Relaxed structures: V7WCN5

Shear strain was applied to V7WCN5 between [100] and [010]. The strain is the decrease of the right angle between them, in hundredths of a radian. Indices refer to the conventional cell of the ordered crystal (Amm2). Only the atoms relaxed in the strained cells.

V7WCN5 (Amm2), relaxed in r2SCAN (VASP):
{"group": "Amm2", "cell": {"a": 5.836, "b": 5.801, "c": 8.157}, "sites": [["C", "2b", 0.5, 0, 0.4996], ["N", "2a", 0, 0, 0.9999], ["N", "8f", 0.2558, 0.2463, 0.7501], ["V", "2a", 0, 0, 0.7341], ["V", "2b", 0.5, 0, 0.2693], ["V", "2b", 0.5, 0, 0.7298], ["V", "8f", 0.2309, 0.2307, 0.4998], ["W", "2a", 0, 0, 0.2679]]}

V7WCN5 (Amm2), +1.8% shear strain between [100] and [010], relaxed in r2SCAN (VASP):
{"group": "C2", "cell": {"a": 5.801, "b": 8.157, "c": 5.836, "beta": 91.03}, "sites": [["C", "2b", 0, 0.5004, 0.5], ["N", "2a", 0, 0.0001, 0], ["N", "4c", 0.2456, 0.2495, 0.7438], ["N", "4c", 0.247, 0.2503, 0.2554], ["V", "2a", 0, 0.266, 0], ["V", "2b", 0, 0.2702, 0.5], ["V", "2b", 0, 0.7307, 0.5], ["V", "4c", 0.2293, 0.5004, 0.7717], ["V", "4c", 0.2323, 0.5001, 0.2337], ["W", "2a", 0, 0.732, 0]]}

V7WCN5 (Amm2), +1.8% shear strain between [100] and [010], relaxed in PBE (VASP):
{"group": "C2", "cell": {"a": 5.826, "b": 8.162, "c": 5.855, "beta": 91.03}, "sites": [["C", "2b", 0, 0.5006, 0.5], ["N", "2a", 0, 0.0003, 0], ["N", "4c", 0.2457, 0.25, 0.7438], ["N", "4c", 0.2469, 0.2507, 0.2555], ["V", "2a", 0, 0.2595, 0], ["V", "2b", 0, 0.2686, 0.5], ["V", "2b", 0, 0.7323, 0.5], ["V", "4c", 0.2328, 0.5008, 0.7682], ["V", "4c", 0.2359, 0.5005, 0.2375], ["W", "2a", 0, 0.7348, 0]]}

V7WCN5 (Amm2), +3.6% shear strain between [100] and [010], relaxed in r2SCAN (VASP):
{"group": "C2", "cell": {"a": 5.802, "b": 8.157, "c": 5.837, "beta": 92.06}, "sites": [["C", "2b", 0, 0.5004, 0.5], ["N", "2a", 0, 0, 0], ["N", "4c", 0.245, 0.2491, 0.7436], ["N", "4c", 0.2477, 0.2507, 0.2549], ["V", "2a", 0, 0.2662, 0], ["V", "2b", 0, 0.2703, 0.5], ["V", "2b", 0, 0.7307, 0.5], ["V", "4c", 0.2278, 0.5006, 0.7744], ["V", "4c", 0.234, 0.5, 0.237], ["W", "2a", 0, 0.7317, 0]]}

V7WCN5 (Amm2), +3.6% shear strain between [100] and [010], relaxed in PBE (VASP):
{"group": "C2", "cell": {"a": 5.827, "b": 8.162, "c": 5.856, "beta": 92.06}, "sites": [["C", "2b", 0, 0.5006, 0.5], ["N", "2a", 0, 0.0002, 0], ["N", "4c", 0.2451, 0.2496, 0.7436], ["N", "4c", 0.2476, 0.2511, 0.255], ["V", "2a", 0, 0.2593, 0], ["V", "2b", 0, 0.2687, 0.5], ["V", "2b", 0, 0.7322, 0.5], ["V", "4c", 0.2315, 0.501, 0.7708], ["V", "4c", 0.2375, 0.5004, 0.2408], ["W", "2a", 0, 0.7347, 0]]}

V7WCN5 (Amm2), +5.4% shear strain between [100] and [010], relaxed in r2SCAN (VASP):
{"group": "C2", "cell": {"a": 5.803, "b": 8.157, "c": 5.838, "beta": 93.09}, "sites": [["C", "2b", 0, 0.5004, 0.5], ["N", "2a", 0, 0.9999, 0], ["N", "4c", 0.2443, 0.2487, 0.7434], ["N", "4c", 0.2484, 0.2512, 0.2544], ["V", "2a", 0, 0.2663, 0], ["V", "2b", 0, 0.2702, 0.5], ["V", "2b", 0, 0.7308, 0.5], ["V", "4c", 0.2267, 0.5008, 0.7767], ["V", "4c", 0.2362, 0.4999, 0.2408], ["W", "2a", 0, 0.7313, 0]]}

V7WCN5 (Amm2), +5.4% shear strain between [100] and [010], relaxed in PBE (VASP):
{"group": "C2", "cell": {"a": 5.828, "b": 8.162, "c": 5.857, "beta": 93.09}, "sites": [["C", "2b", 0, 0.5007, 0.5], ["N", "2a", 0, 0.0001, 0], ["N", "4c", 0.2444, 0.2492, 0.7433], ["N", "4c", 0.2482, 0.2515, 0.2545], ["V", "2a", 0, 0.2592, 0], ["V", "2b", 0, 0.2689, 0.5], ["V", "2b", 0, 0.7322, 0.5], ["V", "4c", 0.2302, 0.5012, 0.7732], ["V", "4c", 0.2392, 0.5002, 0.2443], ["W", "2a", 0, 0.7345, 0]]}
